Relaxed structures: LiAlO2

In LiAlO2, every Li atom was replaced by Na or K. Each began in the structure of LiAlO2, and the atoms and the lattice relaxed within its symmetry.

LiAlO2 (P41212), relaxed in r2SCAN:
{"group": "P4_12_12", "cell": {"a": 5.16, "c": 6.243}, "sites": [["Al", "4a", 0.1755, 0.1755, 0.5], ["Li", "4a", 0.1863, 0.1863, 0], ["O", "8b", 0.1645, 0.792, 0.9786]]}

LiAlO2 (P41212), relaxed in r2SCAN+D3(BJ)-ATM:
{"group": "P4_12_12", "cell": {"a": 5.141, "c": 6.227}, "sites": [["Al", "4a", 0.1751, 0.1751, 0.5], ["Li", "4a", 0.1864, 0.1864, 0], ["O", "8b", 0.1658, 0.7925, 0.9792]]}

NaAlO2 (P41212), relaxed in r2SCAN:
{"group": "P4_12_12", "cell": {"a": 5.308, "c": 7.055}, "sites": [["Al", "4a", 0.1908, 0.1908, 0.5], ["Na", "4a", 0.2069, 0.2069, 0], ["O", "8b", 0.1336, 0.7701, 0.9523]]}

NaAlO2 (P41212), relaxed in r2SCAN+D3(BJ)-ATM:
{"group": "P4_12_12", "cell": {"a": 5.278, "c": 7.059}, "sites": [["Al", "4a", 0.1904, 0.1904, 0.5], ["Na", "4a", 0.2083, 0.2083, 0], ["O", "8b", 0.1355, 0.7702, 0.9528]]}

KAlO2 (P41212), relaxed in r2SCAN:
{"group": "P4_12_12", "cell": {"a": 5.504, "c": 7.721}, "sites": [["Al", "4a", 0.212, 0.212, 0.5], ["K", "4a", 0.227, 0.227, 0], ["O", "8b", 0.0877, 0.756, 0.9238]]}

KAlO2 (P41212), relaxed in PBEsol:
{"group": "P4_12_12", "cell": {"a": 5.51, "c": 7.7}, "sites": [["Al", "4a", 0.2105, 0.2105, 0.5], ["K", "4a", 0.2245, 0.2245, 0], ["O", "8b", 0.0917, 0.7567, 0.9265]]}

KAlO2 (P41212), relaxed in r2SCAN+D3(BJ)-ATM:
{"group": "P4_12_12", "cell": {"a": 5.479, "c": 7.714}, "sites": [["Al", "4a", 0.2114, 0.2114, 0.5], ["K", "4a", 0.2281, 0.2281, 0], ["O", "8b", 0.0897, 0.7561, 0.9247]]}
